Relaxed structures: SrTiO3

In SrTiO3, one Ti atom in 7 was replaced by Zr, Sb or Hf. All runs used one cell of 35 atoms, in which the atoms and the lattice relaxed.

Zr substituting for Ti in SrTiO3 (Pm-3m), 1 in 7, relaxed in r2SCAN (VASP):
{"group": "R-3", "cell": {"a": 14.77, "c": 6.84}, "sites": [["O", "9e", 0, 0.5, 0], ["O", "18f", 0.0227, 0.8997, 0.3255], ["O", "18f", 0.0229, 0.4028, 0.3358], ["O", "18f", 0.0728, 0.2163, 0.0003], ["Sr", "3a", 0, 0, 0], ["Sr", "18f", 0.0484, 0.8071, 0.6686], ["Ti", "18f", 0.0495, 0.8091, 0.1629], ["Zr", "3b", 0, 0, 0.5]]}

Sb substituting for Ti in SrTiO3 (Pm-3m), 1 in 7, spin-polarized, relaxed in r2SCAN (VASP):
{"group": "R-3", "cell": {"a": 14.713, "c": 6.813}, "sites": [["O", "9e", 0, 0.5, 0], ["O", "18f", 0.0235, 0.4045, 0.3329], ["O", "18f", 0.0236, 0.9049, 0.3337], ["O", "18f", 0.0714, 0.2147, 0.9995], ["Sb", "3b", 0, 0, 0.5], ["Sr", "3a", 0, 0, 0], ["Sr", "18f", 0.048, 0.8077, 0.6675], ["Ti", "18f", 0.0498, 0.8086, 0.1607]]}

Sb substituting for Ti in SrTiO3 (Pm-3m), 1 in 7, spin-polarized, relaxed in PBEsol (VASP):
{"group": "R-3", "cell": {"a": 14.656, "c": 6.787}, "sites": [["O", "9e", 0, 0.5, 0], ["O", "18f", 0.0236, 0.4042, 0.3333], ["O", "18f", 0.0236, 0.9043, 0.3325], ["O", "18f", 0.0716, 0.215, 0.9993], ["Sb", "3b", 0, 0, 0.5], ["Sr", "3a", 0, 0, 0], ["Sr", "18f", 0.0481, 0.8073, 0.6678], ["Ti", "18f", 0.05, 0.8085, 0.1604]]}

Hf substituting for Ti in SrTiO3 (Pm-3m), 1 in 7, relaxed in r2SCAN (VASP):
{"group": "R-3", "cell": {"a": 14.747, "c": 6.828}, "sites": [["Hf", "3b", 0, 0, 0.5], ["O", "9e", 0, 0.5, 0], ["O", "18f", 0.0231, 0.4032, 0.3352], ["O", "18f", 0.0232, 0.9009, 0.327], ["O", "18f", 0.0726, 0.2159, 0], ["Sr", "3a", 0, 0, 0], ["Sr", "18f", 0.0483, 0.8073, 0.6684], ["Ti", "18f", 0.0491, 0.8092, 0.1638]]}
